Relaxed structures: RbAmCO5

In RbAmCO5, one Am atom in 6 was replaced by Hf, W or Re. All runs used one cell of 48 atoms, in which the atoms and the lattice relaxed.

RbAmCO5 (P63/mmc), spin-polarized, relaxed in PBEsol:
{"group": "P6_3/mmc", "cell": {"a": 5.085, "c": 10.75}, "sites": [["Am", "2d", "1/3", "2/3", 0.75], ["C", "2c", "1/3", "2/3", 0.25], ["O", "4f", "1/3", "2/3", 0.5821], ["O", "6h", 0.1871, 0.3742, 0.25], ["Rb", "2a", 0, 0, 0]]}

RbAmCO5 (P63/mmc), spin-polarized, relaxed in r2SCAN:
{"group": "P6_3/mmc", "cell": {"a": 5.156, "c": 10.453}, "sites": [["Am", "2c", "1/3", "2/3", 0.25], ["C", "2d", "1/3", "2/3", 0.75], ["O", "4f", "1/3", "2/3", 0.0781], ["O", "6h", 0.1894, 0.3788, 0.75], ["Rb", "2a", 0, 0, 0]]}

RbAmCO5 (P63/mmc), spin-polarized, relaxed in HSE06:
{"group": "P6_3/mmc", "cell": {"a": 5.171, "c": 10.908}, "sites": [["Am", "2d", "1/3", "2/3", 0.75], ["C", "2c", "1/3", "2/3", 0.25], ["O", "4f", "1/3", "2/3", 0.5878], ["O", "6h", 0.1905, 0.3811, 0.25], ["Rb", "2a", 0, 0, 0]]}

Hf substituting for Am in RbAmCO5 (P63/mmc), 1 in 6, spin-polarized, relaxed in PBEsol:
{"group": "P-62m", "cell": {"a": 8.695, "c": 11.229}, "sites": [["Am", "2c", "1/3", "2/3", 0], ["Am", "3g", 0, 0.336, 0.5], ["C", "1b", 0, 0, 0.5], ["C", "2d", "1/3", "2/3", 0.5], ["C", "3f", 0, 0.3228, 0], ["Hf", "1a", 0, 0, 0], ["O", "2e", 0, 0, 0.1726], ["O", "3f", 0, 0.4709, 0], ["O", "3g", 0, 0.8521, 0.5], ["O", "4h", "1/3", "2/3", 0.1591], ["O", "6i", 0, 0.3374, 0.3409], ["O", "6j", 0.1466, 0.3205, 0], ["O", "6k", 0.1862, 0.6681, 0.5], ["Rb", "6i", 0, 0.6969, 0.2445]]}

Hf substituting for Am in RbAmCO5 (P63/mmc), 1 in 6, spin-polarized, relaxed in r2SCAN:
{"group": "P-62m", "cell": {"a": 8.787, "c": 10.888}, "sites": [["Am", "2c", "1/3", "2/3", 0], ["Am", "3g", 0, 0.336, 0.5], ["C", "1b", 0, 0, 0.5], ["C", "2d", "1/3", "2/3", 0.5], ["C", "3f", 0, 0.3207, 0], ["Hf", "1a", 0, 0, 0], ["O", "2e", 0, 0, 0.1768], ["O", "3f", 0, 0.4667, 0], ["O", "3g", 0, 0.854, 0.5], ["O", "4h", "1/3", "2/3", 0.1641], ["O", "6i", 0, 0.338, 0.3364], ["O", "6j", 0.1445, 0.318, 0], ["O", "6k", 0.1883, 0.6686, 0.5], ["Rb", "6i", 0, 0.689, 0.2461]]}

W substituting for Am in RbAmCO5 (P63/mmc), 1 in 6, spin-polarized, relaxed in PBEsol:
{"group": "P-62m", "cell": {"a": 8.722, "c": 11.105}, "sites": [["Am", "2d", "1/3", "2/3", 0.5], ["Am", "3f", 0, 0.3343, 0], ["C", "1a", 0, 0, 0], ["C", "2c", "1/3", "2/3", 0], ["C", "3g", 0, 0.3078, 0.5], ["O", "2e", 0, 0, 0.338], ["O", "3f", 0, 0.8525, 0], ["O", "3g", 0, 0.453, 0.5], ["O", "4h", "1/3", "2/3", 0.3363], ["O", "6i", 0, 0.3346, 0.1633], ["O", "6j", 0.186, 0.6671, 0], ["O", "6k", 0.1428, 0.2982, 0.5], ["Rb", "6i", 0, 0.6741, 0.2425], ["W", "1b", 0, 0, 0.5]]}

W substituting for Am in RbAmCO5 (P63/mmc), 1 in 6, spin-polarized, relaxed in HSE06:
{"group": "P-62m", "cell": {"a": 8.839, "c": 11.409}, "sites": [["Am", "2d", "1/3", "2/3", 0.5], ["Am", "3f", 0, 0.6656, 0], ["C", "1a", 0, 0, 0], ["C", "2c", "1/3", "2/3", 0], ["C", "3g", 0, 0.6975, 0.5], ["O", "2e", 0, 0, 0.3436], ["O", "3f", 0, 0.1445, 0], ["O", "3g", 0, 0.5556, 0.5], ["O", "4h", "1/3", "2/3", 0.3411], ["O", "6i", 0, 0.6655, 0.1556], ["O", "6j", 0.1903, 0.5207, 0], ["O", "6k", 0.1394, 0.8473, 0.5], ["Rb", "6i", 0, 0.3261, 0.2422], ["W", "1b", 0, 0, 0.5]]}
